Relaxed structures: In3AlN4

In In3AlN4, one N atom in 16 (site 4 of 4) was replaced by C or O. All runs used one cell of 32 atoms, in which the atoms and the lattice relaxed.

In3AlN4 (P3m1), relaxed in LDA (Quantum ESPRESSO):
{"group": "P3m1", "cell": {"a": 3.389, "c": 11.084}, "sites": [["Al", "1c", "2/3", "1/3", 0.9966], ["In", "1b", "1/3", "2/3", 0.2374], ["In", "1b", "1/3", "2/3", 0.7601], ["In", "1c", "2/3", "1/3", 0.499], ["N", "1b", "1/3", "2/3", 0.0425], ["N", "1b", "1/3", "2/3", 0.5683], ["N", "1c", "2/3", "1/3", 0.3072], ["N", "1c", "2/3", "1/3", 0.829]]}

C substituting for N (site 4 of 4) in In3AlN4 (P3m1), 1 in 16, relaxed in LDA (Quantum ESPRESSO):
{"group": "P3m1", "cell": {"a": 6.769, "c": 11.156}, "sites": [["Al", "1a", 0, 0, 0.0035], ["Al", "3d", 0.5001, 0.0002, 0.0043], ["C", "1a", 0, 0, 0.6898], ["In", "1a", 0, 0, 0.4998], ["In", "1c", "2/3", "1/3", 0.242], ["In", "1c", "2/3", "1/3", 0.7624], ["In", "3d", 0.0017, 0.5008, 0.5013], ["In", "3d", 0.1662, 0.3323, 0.7653], ["In", "3d", 0.1669, 0.3339, 0.2387], ["N", "1a", 0, 0, 0.1702], ["N", "1c", "2/3", "1/3", 0.4333], ["N", "1c", "2/3", "1/3", 0.9563], ["N", "3d", 0.0013, 0.5007, 0.6927], ["N", "3d", 0.1674, 0.3348, 0.4289], ["N", "3d", 0.1678, 0.3355, 0.959], ["N", "3d", 0.5009, 0.0018, 0.1708]]}

O substituting for N (site 4 of 4) in In3AlN4 (P3m1), 1 in 16, relaxed in LDA (Quantum ESPRESSO):
{"group": "P3m1", "cell": {"a": 6.782, "c": 11.141}, "sites": [["Al", "1a", 0, 0, 0.0045], ["Al", "3d", 0.5008, 0.0017, 0.0044], ["In", "1a", 0, 0, 0.4936], ["In", "1c", "2/3", "1/3", 0.2406], ["In", "1c", "2/3", "1/3", 0.7641], ["In", "3d", 0.1671, 0.3342, 0.2396], ["In", "3d", 0.1691, 0.3382, 0.7645], ["In", "3d", 0.5004, 0.0007, 0.501], ["N", "1a", 0, 0, 0.1712], ["N", "1c", "2/3", "1/3", 0.4316], ["N", "1c", "2/3", "1/3", 0.9581], ["N", "3d", 0.1663, 0.3326, 0.9576], ["N", "3d", 0.1676, 0.3352, 0.4314], ["N", "3d", 0.5002, 0.0004, 0.1707], ["N", "3d", 0.5004, 0.0007, 0.6928], ["O", "1a", 0, 0, 0.6902]]}
